Computed properties of In2BN2Sb (P3m1)

This crystal was modelled from Al2BN2P (P3m1; itself made from AlN by substitution) by replacing P by Sb, then replacing Al by In.

Method
r2SCAN+rVV10: meta-GGA DFT (VASP), gave the structure
rev-vdW-DF2: plane-wave DFT (VASP), relaxed for itself

Computing times, on virtual CPUs of a shared AMD EPYC server
Method | k-points | One run
r2SCAN+rVV10 (VASP) | 12×12×2 | 4.5 min on 4 CPUs
rev-vdW-DF2 (VASP) | 12×12×2 | 3.6 min on 2 CPUs
r2SCAN (VASP) | 12×12×2 | 13 min on 4 CPUs
MN15-L (VASP) | 12×12×2 | 10 min on 12 CPUs
HSE06 (VASP) | 12×12×2 | 33 min on 16 CPUs
One run is the wall time to compute the 12-atom cell from scratch, at fixed geometry with those k-points, plus any analysis of its bands, orbitals and charges, which differs between methods. HSE06 (VASP) takes its exact exchange from every second k-point along each axis.

A machine-learned potential finds that this structure, once disturbed, distorts and gains at least 259 meV per atom. The density of states is a broadened average over interpolated bands, and can be 20% or more from the value at the Fermi level itself.

Structure
data_In2BN2Sb
_symmetry_space_group_name_H-M 'P3m1'
_symmetry_Int_Tables_number 156
_cell_length_a 3.414
_cell_length_b 3.414
_cell_length_c 20.377
_cell_angle_alpha 90
_cell_angle_beta 90
_cell_angle_gamma 120
loop_
_atom_site_label
_atom_site_fract_x
_atom_site_fract_y
_atom_site_fract_z
B1 0.3333 0.6667 0.4752
B2 0.3333 0.6667 0.892
N1 0.3333 0.6667 0.2491
N2 0 0 0.1046
N3 0.3333 0.6667 0.9634
N4 0 0 0.8675
In1 0.3333 0.6667 0.1442
In2 0 0 0.2899
In3 0 0 0.7597
In4 0 0 0.9995
Sb1 0.3333 0.6667 0.5853
Sb2 0 0 0.4298

Properties
Property | Method and value
Formation energy (eV/atom) | r2SCAN+rVV10 gives 0.164, rev-vdW-DF2 gives 0.251
Volume per atom (Å³) | r2SCAN+rVV10 gives 17.14, rev-vdW-DF2 gives 17.35
Density of states within 0.4 eV of E_F (states/eV per atom) | r2SCAN+rVV10 gives 0.12, rev-vdW-DF2 gives 0.14

It has no band gap in r2SCAN+rVV10. It has none in HSE06 either.

Stability
In r2SCAN+rVV10 it is unstable against its elements.